Relaxed structures: SrGa2In2

Biaxial strain was applied to SrGa2In2 in the (010) plane. Positive strain is tensile. Indices refer to the conventional cell of the ordered crystal (Imm2). On the tetragonal axes of the simpler crystal in which In and Ga aren't told apart, (010) is of the type {100}. The atoms and the rest of the lattice relaxed, so that the only stress is the imposed one.

SrGa2In2 (Imm2), -0.8% biaxial strain in the (010) plane, relaxed in PBE (VASP):
{"group": "Imm2", "cell": {"a": 4.557, "b": 4.931, "c": 11.537}, "sites": [["Ga", "2a", 0, 0, 0.6188], ["Ga", "2b", 0, 0.5, 0.7353], ["In", "2a", 0, 0, 0.3869], ["In", "2b", 0, 0.5, 0.2507], ["Sr", "2a", 0, 0, 0.0082]]}

SrGa2In2 (Imm2), -1.6% biaxial strain in the (010) plane, relaxed in PBE (VASP):
{"group": "Imm2", "cell": {"a": 4.52, "b": 4.964, "c": 11.444}, "sites": [["Ga", "2a", 0, 0, 0.7344], ["Ga", "2b", 0, 0.5, 0.6189], ["In", "2a", 0, 0, 0.2519], ["In", "2b", 0, 0.5, 0.3865], ["Sr", "2b", 0, 0.5, 0.0084]]}

SrGa2In2 (Imm2), -2.4% biaxial strain in the (010) plane, relaxed in PBE (VASP):
{"group": "Imm2", "cell": {"a": 4.483, "b": 5.001, "c": 11.351}, "sites": [["Ga", "2a", 0, 0, 0.7333], ["Ga", "2b", 0, 0.5, 0.6191], ["In", "2a", 0, 0, 0.2532], ["In", "2b", 0, 0.5, 0.3859], ["Sr", "2b", 0, 0.5, 0.0085]]}

SrGa2In2 (Imm2), -2.4% biaxial strain in the (010) plane, other dimensions held, relaxed in PBE (VASP):
{"group": "Imm2", "cell": {"a": 4.483, "b": 4.893, "c": 11.351}, "sites": [["Ga", "2a", 0, 0, 0.7345], ["Ga", "2b", 0, 0.5, 0.6188], ["In", "2a", 0, 0, 0.2517], ["In", "2b", 0, 0.5, 0.387], ["Sr", "2b", 0, 0.5, 0.008]]}
